Trigonal Ba4N2FBr from first principles

The starting structure is a calculated one, made by putting other elements into a structure from the Materials Project or the Crystallography Open Database and relaxing it with the learned potential PET-OMat.

The geometry is from r2SCAN (our DFT code, 500 eV cutoff) under symmetry constraints. Values from the hybrid HSE06 (our DFT code) and PBEsol (our DFT code) follow a separate relaxation.

Computing times, on virtual CPUs of a shared Intel Xeon server
Method | k-points | One run
r2SCAN (our DFT code) | 7×7×7 | 88 s on 1 CPU
PBEsol (our DFT code) | 7×7×7 | 76 s on 1 CPU
r2SCAN+SOC (our DFT code) | 7×7×7 | 2.4 min on 2 CPUs
r2SCAN-L (VASP) | 7×7×7 | not given
PBEsol0 (our DFT code) | 4×4×4 | 49 s on 2 CPUs
HSE06 (our DFT code) | 4×4×4 | 49 s on 2 CPUs
One run is the wall time to compute the 8-atom cell from scratch, at fixed geometry with those k-points, plus any analysis of its bands, orbitals and charges, which differs between methods. Semilocal runs correct the energies, forces and stresses of PBEsol0 (our DFT code) and HSE06 (our DFT code) for a coarse k-mesh, and a single run's time leaves them out.

The formation energy's elemental references include the Br2 molecule. The HSE06 k-mesh is coarse, which can put its gap about 0.05 eV off.

Band gap (eV): r2SCAN gives 1.25, HSE06 gives 1.95, PBEsol gives 0.91
Formation energy (eV/atom): r2SCAN gives −1.727, HSE06 gives −1.541, PBEsol gives −1.573
Volume per atom (Å³): r2SCAN gives 26.01, HSE06 gives 26.02, PBEsol gives 25.11
Bulk modulus (GPa): HSE06 gives 45, PBEsol gives 48
Harmonic-mean electron mass (m_e): r2SCAN gives 0.615, HSE06 gives 0.596, PBEsol gives 0.595
Harmonic-mean hole mass (m_e): r2SCAN gives 2.62, HSE06 gives 2.36, PBEsol gives 2.36

In r2SCAN the gap is direct; the valence edge is mainly N p; the conduction edge is mainly Ba d. The hybrid PBEsol0 in our DFT code disagrees on the band gap, giving 2.51 eV.

At 0 K, r2SCAN finds no imaginary vibration at the zone centre.

{"space_group": "R-3m (No. 166, hexagonal axes)", "abc_angstrom": [4.067, 4.067, 43.59], "angles": [90, 90, 120], "sites": [["N", "6c", 0, 0, 0.2414], ["F", "3b", 0, 0, 0.5], ["Br", "3a", 0, 0, 0], ["Ba", "6c", 0, 0, 0.1259], ["Ba", "6c", 0, 0, 0.3912]]}